Relaxed structures: MgO

Hydrostatic pressure was applied to MgO. The atoms and the lattice relaxed at each pressure.

MgO (P63/mmc), relaxed in r2SCAN (VASP):
{"group": "P6_3/mmc", "cell": {"a": 3.479, "c": 4.175}, "sites": [["Mg", "2c", "1/3", "2/3", 0.25], ["O", "2d", "1/3", "2/3", 0.75]]}

MgO (P63/mmc), relaxed in PBEsol+D3 (GPAW):
{"group": "P6_3/mmc", "cell": {"a": 3.482, "c": 4.169}, "sites": [["Mg", "2c", "1/3", "2/3", 0.25], ["O", "2d", "1/3", "2/3", 0.75]]}

MgO (P63/mmc), relaxed in r2SCAN+D4 (VASP):
{"group": "P6_3/mmc", "cell": {"a": 3.469, "c": 4.165}, "sites": [["Mg", "2c", "1/3", "2/3", 0.25], ["O", "2d", "1/3", "2/3", 0.75]]}

MgO (P63/mmc), at 2 GPa, relaxed in r2SCAN (VASP):
{"group": "P6_3/mmc", "cell": {"a": 3.462, "c": 4.157}, "sites": [["Mg", "2c", "1/3", "2/3", 0.25], ["O", "2d", "1/3", "2/3", 0.75]]}

MgO (P63/mmc), at 2 GPa, relaxed in PBEsol (VASP):
{"group": "P6_3/mmc", "cell": {"a": 3.474, "c": 4.171}, "sites": [["Mg", "2c", "1/3", "2/3", 0.25], ["O", "2d", "1/3", "2/3", 0.75]]}

MgO (P63/mmc), at 2 GPa, relaxed in PBEsol+D3 (GPAW):
{"group": "P6_3/mmc", "cell": {"a": 3.464, "c": 4.152}, "sites": [["Mg", "2c", "1/3", "2/3", 0.25], ["O", "2d", "1/3", "2/3", 0.75]]}

MgO (P63/mmc), at 2 GPa, relaxed in r2SCAN+D4 (VASP):
{"group": "P6_3/mmc", "cell": {"a": 3.453, "c": 4.147}, "sites": [["Mg", "2c", "1/3", "2/3", 0.25], ["O", "2d", "1/3", "2/3", 0.75]]}

MgO (P63/mmc), at 4 GPa, relaxed in r2SCAN (VASP):
{"group": "P6_3/mmc", "cell": {"a": 3.447, "c": 4.141}, "sites": [["Mg", "2c", "1/3", "2/3", 0.25], ["O", "2d", "1/3", "2/3", 0.75]]}

MgO (P63/mmc), at 4 GPa, relaxed in PBEsol+D3 (GPAW):
{"group": "P6_3/mmc", "cell": {"a": 3.447, "c": 4.135}, "sites": [["Mg", "2c", "1/3", "2/3", 0.25], ["O", "2d", "1/3", "2/3", 0.75]]}

MgO (P63/mmc), at 4 GPa, relaxed in r2SCAN+D4 (VASP):
{"group": "P6_3/mmc", "cell": {"a": 3.437, "c": 4.131}, "sites": [["Mg", "2c", "1/3", "2/3", 0.25], ["O", "2d", "1/3", "2/3", 0.75]]}

MgO (P63/mmc), at 8 GPa, relaxed in r2SCAN (VASP):
{"group": "P6_3/mmc", "cell": {"a": 3.418, "c": 4.11}, "sites": [["Mg", "2c", "1/3", "2/3", 0.25], ["O", "2d", "1/3", "2/3", 0.75]]}

MgO (P63/mmc), at 8 GPa, relaxed in PBEsol+D3 (GPAW):
{"group": "P6_3/mmc", "cell": {"a": 3.416, "c": 4.104}, "sites": [["Mg", "2c", "1/3", "2/3", 0.25], ["O", "2d", "1/3", "2/3", 0.75]]}

MgO (P63/mmc), at 8 GPa, relaxed in r2SCAN+D4 (VASP):
{"group": "P6_3/mmc", "cell": {"a": 3.409, "c": 4.101}, "sites": [["Mg", "2c", "1/3", "2/3", 0.25], ["O", "2d", "1/3", "2/3", 0.75]]}
